Relaxed structures: Mg2SnZnO4

Hydrostatic pressure was applied to Mg2SnZnO4. The atoms and the lattice relaxed at each pressure.

Mg2SnZnO4 (P2/m), unstable to distortion according to a learned potential, relaxed in PBEsol (VASP):
{"group": "P2/m", "cell": {"a": 5.498, "b": 3.07, "c": 5.838, "beta": 112.46}, "sites": [["Mg", "1a", 0, 0, 0], ["Mg", "1e", 0.5, 0.5, 0], ["O", "2m", 0.2504, 0, 0.819], ["O", "2n", 0.2834, 0.5, 0.2539], ["Sn", "1f", 0, 0.5, 0.5], ["Zn", "1g", 0.5, 0, 0.5]]}

Mg2SnZnO4 (P2/m), unstable to distortion according to a learned potential, relaxed in r2SCAN (VASP):
{"group": "P2/m", "cell": {"a": 5.5, "b": 3.059, "c": 5.877, "beta": 112.75}, "sites": [["Mg", "1a", 0, 0, 0], ["Mg", "1e", 0.5, 0.5, 0], ["O", "2m", 0.2496, 0, 0.8213], ["O", "2n", 0.2831, 0.5, 0.2536], ["Sn", "1f", 0, 0.5, 0.5], ["Zn", "1g", 0.5, 0, 0.5]]}

Mg2SnZnO4 (P2/m), unstable to distortion according to a learned potential, relaxed in TM (VASP):
{"group": "P2/m", "cell": {"a": 5.455, "b": 3.072, "c": 5.828, "beta": 111.77}, "sites": [["Mg", "1a", 0, 0, 0], ["Mg", "1e", 0.5, 0.5, 0], ["O", "2m", 0.2536, 0, 0.8167], ["O", "2n", 0.2804, 0.5, 0.2483], ["Sn", "1f", 0, 0.5, 0.5], ["Zn", "1g", 0.5, 0, 0.5]]}

Mg2SnZnO4 (P2/m), unstable to distortion according to a learned potential, relaxed in SCAN (VASP):
{"group": "P2/m", "cell": {"a": 5.485, "b": 3.052, "c": 5.851, "beta": 112.62}, "sites": [["Mg", "1a", 0, 0, 0], ["Mg", "1e", 0.5, 0.5, 0], ["O", "2m", 0.2499, 0, 0.8209], ["O", "2n", 0.2831, 0.5, 0.254], ["Sn", "1f", 0, 0.5, 0.5], ["Zn", "1g", 0.5, 0, 0.5]]}

Mg2SnZnO4 (P2/m), at 4 GPa, relaxed in HSE06 (VASP):
{"group": "P2/m", "cell": {"a": 5.432, "b": 3.05, "c": 5.747, "beta": 111.52}, "sites": [["Mg", "1a", 0, 0, 0], ["Mg", "1e", 0.5, 0.5, 0], ["O", "2m", 0.2546, 0, 0.8149], ["O", "2n", 0.2798, 0.5, 0.2508], ["Sn", "1f", 0, 0.5, 0.5], ["Zn", "1g", 0.5, 0, 0.5]]}

Mg2SnZnO4 (P2/m), at 4 GPa, relaxed in PBEsol (VASP):
{"group": "P2/m", "cell": {"a": 5.422, "b": 3.048, "c": 5.75, "beta": 111.73}, "sites": [["Mg", "1a", 0, 0, 0], ["Mg", "1e", 0.5, 0.5, 0], ["O", "2m", 0.2541, 0, 0.816], ["O", "2n", 0.2814, 0.5, 0.2505], ["Sn", "1f", 0, 0.5, 0.5], ["Zn", "1g", 0.5, 0, 0.5]]}

Mg2SnZnO4 (P2/m), at 4 GPa, relaxed in r2SCAN (VASP):
{"group": "P2/m", "cell": {"a": 5.424, "b": 3.039, "c": 5.786, "beta": 111.94}, "sites": [["Mg", "1a", 0, 0, 0], ["Mg", "1e", 0.5, 0.5, 0], ["O", "2m", 0.2532, 0, 0.8183], ["O", "2n", 0.2813, 0.5, 0.2504], ["Sn", "1f", 0, 0.5, 0.5], ["Zn", "1g", 0.5, 0, 0.5]]}

Mg2SnZnO4 (P2/m), at 4 GPa, relaxed in TM (VASP):
{"group": "P2/m", "cell": {"a": 5.389, "b": 3.049, "c": 5.742, "beta": 110.97}, "sites": [["Mg", "1a", 0, 0, 0], ["Mg", "1e", 0.5, 0.5, 0], ["O", "2m", 0.258, 0, 0.8136], ["O", "2n", 0.2774, 0.5, 0.2449], ["Sn", "1f", 0, 0.5, 0.5], ["Zn", "1g", 0.5, 0, 0.5]]}

Mg2SnZnO4 (P2/m), at 4 GPa, relaxed in SCAN (VASP):
{"group": "P2/m", "cell": {"a": 5.415, "b": 3.03, "c": 5.773, "beta": 112.02}, "sites": [["Mg", "1a", 0, 0, 0], ["Mg", "1e", 0.5, 0.5, 0], ["O", "2m", 0.2528, 0, 0.8185], ["O", "2n", 0.2815, 0.5, 0.2509], ["Sn", "1f", 0, 0.5, 0.5], ["Zn", "1g", 0.5, 0, 0.5]]}

Mg2SnZnO4 (P2/m), at 8 GPa, relaxed in HSE06 (VASP):
{"group": "P2/m", "cell": {"a": 5.37, "b": 3.03, "c": 5.669, "beta": 110.84}, "sites": [["Mg", "1a", 0, 0, 0], ["Mg", "1e", 0.5, 0.5, 0], ["O", "2m", 0.2585, 0, 0.8119], ["O", "2n", 0.2774, 0.5, 0.2475], ["Sn", "1f", 0, 0.5, 0.5], ["Zn", "1g", 0.5, 0, 0.5]]}

Mg2SnZnO4 (P2/m), at 8 GPa, relaxed in PBEsol (VASP):
{"group": "P2/m", "cell": {"a": 5.36, "b": 3.029, "c": 5.674, "beta": 111.09}, "sites": [["Mg", "1a", 0, 0, 0], ["Mg", "1e", 0.5, 0.5, 0], ["O", "2m", 0.2578, 0, 0.8132], ["O", "2n", 0.279, 0.5, 0.2473], ["Sn", "1f", 0, 0.5, 0.5], ["Zn", "1g", 0.5, 0, 0.5]]}

Mg2SnZnO4 (P2/m), at 8 GPa, relaxed in r2SCAN (VASP):
{"group": "P2/m", "cell": {"a": 5.364, "b": 3.019, "c": 5.712, "beta": 111.3}, "sites": [["Mg", "1a", 0, 0, 0], ["Mg", "1e", 0.5, 0.5, 0], ["O", "2m", 0.2566, 0, 0.8157], ["O", "2n", 0.2792, 0.5, 0.2475], ["Sn", "1f", 0, 0.5, 0.5], ["Zn", "1g", 0.5, 0, 0.5]]}

Mg2SnZnO4 (P2/m), at 8 GPa, relaxed in TM (VASP):
{"group": "P2/m", "cell": {"a": 5.33, "b": 3.028, "c": 5.676, "beta": 110.39}, "sites": [["Mg", "1a", 0, 0, 0], ["Mg", "1e", 0.5, 0.5, 0], ["O", "2m", 0.2615, 0, 0.811], ["O", "2n", 0.2747, 0.5, 0.2418], ["Sn", "1f", 0, 0.5, 0.5], ["Zn", "1g", 0.5, 0, 0.5]]}

Mg2SnZnO4 (P2/m), at 8 GPa, relaxed in SCAN (VASP):
{"group": "P2/m", "cell": {"a": 5.353, "b": 3.012, "c": 5.694, "beta": 111.29}, "sites": [["Mg", "1a", 0, 0, 0], ["Mg", "1e", 0.5, 0.5, 0], ["O", "2m", 0.2565, 0, 0.8157], ["O", "2n", 0.2793, 0.5, 0.2479], ["Sn", "1f", 0, 0.5, 0.5], ["Zn", "1g", 0.5, 0, 0.5]]}

Mg2SnZnO4 (P2/m), at 16 GPa, relaxed in HSE06 (VASP):
{"group": "P2/m", "cell": {"a": 5.277, "b": 2.992, "c": 5.54, "beta": 109.7}, "sites": [["Mg", "1a", 0, 0, 0], ["Mg", "1e", 0.5, 0.5, 0], ["O", "2m", 0.2661, 0, 0.8065], ["O", "2n", 0.2722, 0.5, 0.2415], ["Sn", "1f", 0, 0.5, 0.5], ["Zn", "1g", 0.5, 0, 0.5]]}

Mg2SnZnO4 (P2/m), at 16 GPa, relaxed in PBEsol (VASP):
{"group": "P2/m", "cell": {"a": 5.263, "b": 2.989, "c": 5.553, "beta": 110.06}, "sites": [["Mg", "1a", 0, 0, 0], ["Mg", "1e", 0.5, 0.5, 0], ["O", "2m", 0.2644, 0, 0.8085], ["O", "2n", 0.2742, 0.5, 0.2418], ["Sn", "1f", 0, 0.5, 0.5], ["Zn", "1g", 0.5, 0, 0.5]]}

Mg2SnZnO4 (P2/m), at 16 GPa, relaxed in TM (VASP):
{"group": "P2/m", "cell": {"a": 5.236, "b": 2.985, "c": 5.574, "beta": 109.53}, "sites": [["Mg", "1a", 0, 0, 0], ["Mg", "1e", 0.5, 0.5, 0], ["O", "2m", 0.2673, 0, 0.8071], ["O", "2n", 0.2699, 0.5, 0.2367], ["Sn", "1f", 0, 0.5, 0.5], ["Zn", "1g", 0.5, 0, 0.5]]}

Mg2SnZnO4 (P2/m), at 16 GPa, relaxed in SCAN (VASP):
{"group": "P2/m", "cell": {"a": 5.253, "b": 2.973, "c": 5.579, "beta": 110.23}, "sites": [["Mg", "1a", 0, 0, 0], ["Mg", "1e", 0.5, 0.5, 0], ["O", "2m", 0.2627, 0, 0.8113], ["O", "2n", 0.2749, 0.5, 0.2428], ["Sn", "1f", 0, 0.5, 0.5], ["Zn", "1g", 0.5, 0, 0.5]]}
